Relaxed structures: Sc8ZrN6

One point defect at a time was put into Sc8ZrN6: Sc vacancy (6-fold site); Zr-on-Sc antisite (3-fold site). The perfect cell has 30 atoms. Its lattice was held, and the atoms relaxed.

A neutral Sc vacancy (6-fold site) in Sc8ZrN6 (R-3), 30-atom cell, relaxed in r2SCAN:
{"group": "R3", "cell": {"a": 5.575, "c": 47.562}, "sites": [["N", "9b", 0.0001, 0.6668, 0.6949], ["N", "9b", 0.0002, 0.3338, 0.9718], ["N", "9b", 0.0036, 0.3621, 0.137], ["N", "9b", 0.0037, 0.6416, 0.1963], ["Sc", "3a", 0, 0, 0.3333], ["Sc", "3a", 0, 0, 0.6667], ["Sc", "3a", 0, 0, 0.8333], ["Sc", "9b", 0.0022, 0.6684, 0.2808], ["Sc", "9b", 0.0029, 0.3334, 0.3858], ["Sc", "9b", 0.0168, 0.3471, 0.8847], ["Sc", "9b", 0.0168, 0.6695, 0.782], ["Zr", "3a", 0, 0, 0], ["Zr", "3a", 0, 0, 0.5]]}

A neutral Sc vacancy (6-fold site) in Sc8ZrN6 (R-3), 30-atom cell, relaxed in PBEsol:
{"group": "R3", "cell": {"a": 5.533, "c": 47.146}, "sites": [["N", "9b", 0.0002, 0.334, 0.9716], ["N", "9b", 0.0002, 0.6668, 0.3617], ["N", "9b", 0.0035, 0.3609, 0.1369], ["N", "9b", 0.0035, 0.6426, 0.1964], ["Sc", "3a", 0, 0, 0.3333], ["Sc", "3a", 0, 0, 0.6667], ["Sc", "3a", 0, 0, 0.8333], ["Sc", "9b", 0.0021, 0.6685, 0.2808], ["Sc", "9b", 0.0027, 0.3334, 0.3859], ["Sc", "9b", 0.0166, 0.3469, 0.8848], ["Sc", "9b", 0.0166, 0.6695, 0.7818], ["Zr", "3a", 0, 0, 0], ["Zr", "3a", 0, 0, 0.5]]}

A neutral Zr-on-Sc antisite (3-fold site) in Sc8ZrN6 (R-3), 30-atom cell, relaxed in r2SCAN:
30
Lattice="-2.7875 4.8282 0 2.7875 4.8282 0 -2.7875 1.6094 -15.8541" pbc="T T T"
Sc -2.787 4.821 -15.835
Zr -0.004 6.437 -15.823
Sc -2.786 8.053 -15.837
N -1.859 3.236 -14.531
N -1.865 6.437 -14.531
N -1.858 9.639 -14.531
Sc -0.936 4.817 -13.348
Zr -3.708 6.438 -13.336
Sc -0.938 8.056 -13.348
Sc -1.865 3.211 -10.423
Sc -1.858 6.427 -10.424
Sc -1.846 9.676 -10.423
N -0.929 4.83 -9.281
N -3.716 6.436 -9.262
N -0.925 8.047 -9.281
Sc -2.785 4.828 -7.93
Sc 0.001 6.438 -7.929
Zr -2.786 8.048 -7.93
N -1.859 3.219 -6.585
N 0.932 4.831 -6.584
N -1.855 6.436 -6.585
Sc -0.934 1.598 -5.438
Sc -0.935 4.84 -5.439
Sc -0.914 8.048 -5.438
Sc -1.852 3.208 -2.481
Sc 0.917 4.827 -2.479
Sc -1.854 6.448 -2.481
N -0.933 1.612 -1.361
N -0.929 4.828 -1.354
N -0.933 8.043 -1.361

A neutral Zr-on-Sc antisite (3-fold site) in Sc8ZrN6 (R-3), 30-atom cell, relaxed in PBEsol:
30
Lattice="-2.7667 4.7921 0 2.7667 4.7921 0 -2.7667 1.5974 -15.7155" pbc="T T T"
Sc -2.765 4.785 -15.703
Zr -0.005 6.389 -15.694
Sc -2.764 7.994 -15.704
N -1.843 3.211 -14.394
N -1.851 6.389 -14.395
N -1.843 9.569 -14.395
Sc -0.928 4.782 -13.231
Zr -3.68 6.39 -13.228
Sc -0.929 7.996 -13.231
Sc -1.853 3.188 -10.331
Sc -1.843 6.379 -10.331
Sc -1.835 9.601 -10.33
N -0.923 4.795 -9.202
N -3.69 6.386 -9.189
N -0.918 7.987 -9.202
Sc -2.765 4.792 -7.86
Sc 0 6.39 -7.859
Zr -2.766 7.987 -7.86
N -1.847 3.195 -6.521
N 0.925 4.795 -6.521
N -1.842 6.387 -6.521
Sc -0.927 1.586 -5.388
Sc -0.928 4.803 -5.39
Sc -0.908 7.987 -5.389
Sc -1.838 3.185 -2.464
Sc 0.91 4.791 -2.462
Sc -1.84 6.4 -2.464
N -0.926 1.601 -1.35
N -0.926 7.983 -1.35
N -0.921 4.792 -1.345
